Relaxed structures: Nb2MoReSe8

Biaxial strain was applied to Nb2MoReSe8 in the (0001) plane. Positive strain is tensile. The atoms and the rest of the lattice relaxed, so that the only stress is the imposed one.

Nb2MoReSe8 (P3m1), unstable to distortion according to a learned potential, relaxed in SCAN+rVV10 (VASP):
{"group": "P3m1", "cell": {"a": 3.401, "c": 25.637}, "sites": [["Mo", "1a", 0, 0, 0.3719], ["Nb", "1a", 0, 0, 0.879], ["Nb", "1b", "1/3", "2/3", 0.6245], ["Re", "1b", "1/3", "2/3", 0.1245], ["Se", "1a", 0, 0, 0.0641], ["Se", "1a", 0, 0, 0.1845], ["Se", "1a", 0, 0, 0.5588], ["Se", "1a", 0, 0, 0.69], ["Se", "1b", "1/3", "2/3", 0.3087], ["Se", "1b", "1/3", "2/3", 0.4353], ["Se", "1b", "1/3", "2/3", 0.8138], ["Se", "1b", "1/3", "2/3", 0.9448]]}

Nb2MoReSe8 (P3m1), -1% biaxial strain in the (0001) plane, relaxed in r2SCAN+rVV10 (our DFT code):
{"group": "P3m1", "cell": {"a": 3.374, "c": 25.674}, "sites": [["Mo", "1a", 0, 0, 0.3725], ["Nb", "1a", 0, 0, 0.8787], ["Nb", "1b", "1/3", "2/3", 0.6246], ["Re", "1b", "1/3", "2/3", 0.1242], ["Se", "1a", 0, 0, 0.0627], ["Se", "1a", 0, 0, 0.1851], ["Se", "1a", 0, 0, 0.5586], ["Se", "1a", 0, 0, 0.6904], ["Se", "1b", "1/3", "2/3", 0.309], ["Se", "1b", "1/3", "2/3", 0.4364], ["Se", "1b", "1/3", "2/3", 0.813], ["Se", "1b", "1/3", "2/3", 0.9448]]}

Nb2MoReSe8 (P3m1), -1% biaxial strain in the (0001) plane, relaxed in rVV10 (our DFT code):
{"group": "P3m1", "cell": {"a": 3.422, "c": 25.798}, "sites": [["Mo", "1a", 0, 0, 0.3725], ["Nb", "1a", 0, 0, 0.8786], ["Nb", "1b", "1/3", "2/3", 0.6244], ["Re", "1b", "1/3", "2/3", 0.1245], ["Se", "1a", 0, 0, 0.0618], ["Se", "1a", 0, 0, 0.1866], ["Se", "1a", 0, 0, 0.5576], ["Se", "1a", 0, 0, 0.6911], ["Se", "1b", "1/3", "2/3", 0.3081], ["Se", "1b", "1/3", "2/3", 0.4372], ["Se", "1b", "1/3", "2/3", 0.8121], ["Se", "1b", "1/3", "2/3", 0.9456]]}

Nb2MoReSe8 (P3m1), -1% biaxial strain in the (0001) plane, relaxed in SCAN+rVV10 (VASP):
{"group": "P3m1", "cell": {"a": 3.367, "c": 25.707}, "sites": [["Mo", "1a", 0, 0, 0.3721], ["Nb", "1a", 0, 0, 0.879], ["Nb", "1b", "1/3", "2/3", 0.6247], ["Re", "1b", "1/3", "2/3", 0.1241], ["Se", "1a", 0, 0, 0.0632], ["Se", "1a", 0, 0, 0.1844], ["Se", "1a", 0, 0, 0.5588], ["Se", "1a", 0, 0, 0.6905], ["Se", "1b", "1/3", "2/3", 0.3087], ["Se", "1b", "1/3", "2/3", 0.4358], ["Se", "1b", "1/3", "2/3", 0.8135], ["Se", "1b", "1/3", "2/3", 0.9451]]}

Nb2MoReSe8 (P3m1), -2% biaxial strain in the (0001) plane, relaxed in r2SCAN+rVV10 (our DFT code):
{"group": "P3m1", "cell": {"a": 3.34, "c": 25.753}, "sites": [["Mo", "1a", 0, 0, 0.3726], ["Nb", "1a", 0, 0, 0.8788], ["Nb", "1b", "1/3", "2/3", 0.6247], ["Re", "1b", "1/3", "2/3", 0.1239], ["Se", "1a", 0, 0, 0.0619], ["Se", "1a", 0, 0, 0.1854], ["Se", "1a", 0, 0, 0.5584], ["Se", "1a", 0, 0, 0.6908], ["Se", "1b", "1/3", "2/3", 0.3088], ["Se", "1b", "1/3", "2/3", 0.4367], ["Se", "1b", "1/3", "2/3", 0.8129], ["Se", "1b", "1/3", "2/3", 0.9452]]}

Nb2MoReSe8 (P3m1), -2% biaxial strain in the (0001) plane, relaxed in rVV10 (our DFT code):
{"group": "P3m1", "cell": {"a": 3.387, "c": 25.915}, "sites": [["Mo", "1a", 0, 0, 0.3726], ["Nb", "1a", 0, 0, 0.8787], ["Nb", "1b", "1/3", "2/3", 0.6244], ["Re", "1b", "1/3", "2/3", 0.1244], ["Se", "1a", 0, 0, 0.061], ["Se", "1a", 0, 0, 0.187], ["Se", "1a", 0, 0, 0.5574], ["Se", "1a", 0, 0, 0.6913], ["Se", "1b", "1/3", "2/3", 0.308], ["Se", "1b", "1/3", "2/3", 0.4374], ["Se", "1b", "1/3", "2/3", 0.8119], ["Se", "1b", "1/3", "2/3", 0.9458]]}

Nb2MoReSe8 (P3m1), -2% biaxial strain in the (0001) plane, relaxed in SCAN+rVV10 (VASP):
{"group": "P3m1", "cell": {"a": 3.333, "c": 25.798}, "sites": [["Mo", "1a", 0, 0, 0.3723], ["Nb", "1a", 0, 0, 0.8789], ["Nb", "1b", "1/3", "2/3", 0.6248], ["Re", "1b", "1/3", "2/3", 0.124], ["Se", "1a", 0, 0, 0.0626], ["Se", "1a", 0, 0, 0.1848], ["Se", "1a", 0, 0, 0.5587], ["Se", "1a", 0, 0, 0.6908], ["Se", "1b", "1/3", "2/3", 0.3087], ["Se", "1b", "1/3", "2/3", 0.4363], ["Se", "1b", "1/3", "2/3", 0.8131], ["Se", "1b", "1/3", "2/3", 0.9452]]}

Nb2MoReSe8 (P3m1), -3% biaxial strain in the (0001) plane, relaxed in r2SCAN+rVV10 (our DFT code):
{"group": "P3m1", "cell": {"a": 3.306, "c": 25.849}, "sites": [["Mo", "1a", 0, 0, 0.3726], ["Nb", "1a", 0, 0, 0.8789], ["Nb", "1b", "1/3", "2/3", 0.6247], ["Re", "1b", "1/3", "2/3", 0.1238], ["Se", "1a", 0, 0, 0.061], ["Se", "1a", 0, 0, 0.186], ["Se", "1a", 0, 0, 0.5582], ["Se", "1a", 0, 0, 0.6911], ["Se", "1b", "1/3", "2/3", 0.3086], ["Se", "1b", "1/3", "2/3", 0.4369], ["Se", "1b", "1/3", "2/3", 0.8126], ["Se", "1b", "1/3", "2/3", 0.9455]]}

Nb2MoReSe8 (P3m1), -3% biaxial strain in the (0001) plane, relaxed in rVV10 (our DFT code):
{"group": "P3m1", "cell": {"a": 3.353, "c": 26.042}, "sites": [["Mo", "1a", 0, 0, 0.3727], ["Nb", "1a", 0, 0, 0.8787], ["Nb", "1b", "1/3", "2/3", 0.6244], ["Re", "1b", "1/3", "2/3", 0.1243], ["Se", "1a", 0, 0, 0.0602], ["Se", "1a", 0, 0, 0.1878], ["Se", "1a", 0, 0, 0.5572], ["Se", "1a", 0, 0, 0.6915], ["Se", "1b", "1/3", "2/3", 0.308], ["Se", "1b", "1/3", "2/3", 0.4377], ["Se", "1b", "1/3", "2/3", 0.8116], ["Se", "1b", "1/3", "2/3", 0.9459]]}

Nb2MoReSe8 (P3m1), -3% biaxial strain in the (0001) plane, relaxed in SCAN+rVV10 (VASP):
{"group": "P3m1", "cell": {"a": 3.299, "c": 25.892}, "sites": [["Mo", "1a", 0, 0, 0.3724], ["Nb", "1a", 0, 0, 0.8789], ["Nb", "1b", "1/3", "2/3", 0.6249], ["Re", "1b", "1/3", "2/3", 0.1239], ["Se", "1a", 0, 0, 0.0617], ["Se", "1a", 0, 0, 0.1855], ["Se", "1a", 0, 0, 0.5585], ["Se", "1a", 0, 0, 0.6911], ["Se", "1b", "1/3", "2/3", 0.3086], ["Se", "1b", "1/3", "2/3", 0.4366], ["Se", "1b", "1/3", "2/3", 0.8127], ["Se", "1b", "1/3", "2/3", 0.9453]]}

Nb2MoReSe8 (P3m1), -3% biaxial strain in the (0001) plane, other dimensions held, relaxed in r2SCAN+rVV10 (our DFT code):
{"group": "P3m1", "cell": {"a": 3.306, "c": 25.592}, "sites": [["Mo", "1a", 0, 0, 0.3726], ["Nb", "1a", 0, 0, 0.8788], ["Nb", "1b", "1/3", "2/3", 0.6246], ["Re", "1b", "1/3", "2/3", 0.1241], ["Se", "1a", 0, 0, 0.0607], ["Se", "1a", 0, 0, 0.1868], ["Se", "1a", 0, 0, 0.5575], ["Se", "1a", 0, 0, 0.6915], ["Se", "1b", "1/3", "2/3", 0.3081], ["Se", "1b", "1/3", "2/3", 0.4375], ["Se", "1b", "1/3", "2/3", 0.8119], ["Se", "1b", "1/3", "2/3", 0.9459]]}

Nb2MoReSe8 (P3m1), -3% biaxial strain in the (0001) plane, other dimensions held, relaxed in rVV10 (our DFT code):
{"group": "P3m1", "cell": {"a": 3.353, "c": 25.695}, "sites": [["Mo", "1a", 0, 0, 0.3727], ["Nb", "1a", 0, 0, 0.8784], ["Nb", "1b", "1/3", "2/3", 0.6244], ["Re", "1b", "1/3", "2/3", 0.1246], ["Se", "1a", 0, 0, 0.0597], ["Se", "1a", 0, 0, 0.1888], ["Se", "1a", 0, 0, 0.5564], ["Se", "1a", 0, 0, 0.6922], ["Se", "1b", "1/3", "2/3", 0.3072], ["Se", "1b", "1/3", "2/3", 0.4384], ["Se", "1b", "1/3", "2/3", 0.8107], ["Se", "1b", "1/3", "2/3", 0.9465]]}

Nb2MoReSe8 (P3m1), -3% biaxial strain in the (0001) plane, other dimensions held, relaxed in SCAN+rVV10 (VASP):
{"group": "P3m1", "cell": {"a": 3.299, "c": 25.634}, "sites": [["Mo", "1a", 0, 0, 0.3729], ["Nb", "1a", 0, 0, 0.8788], ["Nb", "1b", "1/3", "2/3", 0.6247], ["Re", "1b", "1/3", "2/3", 0.1237], ["Se", "1a", 0, 0, 0.0609], ["Se", "1a", 0, 0, 0.1859], ["Se", "1a", 0, 0, 0.5577], ["Se", "1a", 0, 0, 0.6915], ["Se", "1b", "1/3", "2/3", 0.3085], ["Se", "1b", "1/3", "2/3", 0.4376], ["Se", "1b", "1/3", "2/3", 0.812], ["Se", "1b", "1/3", "2/3", 0.9458]]}
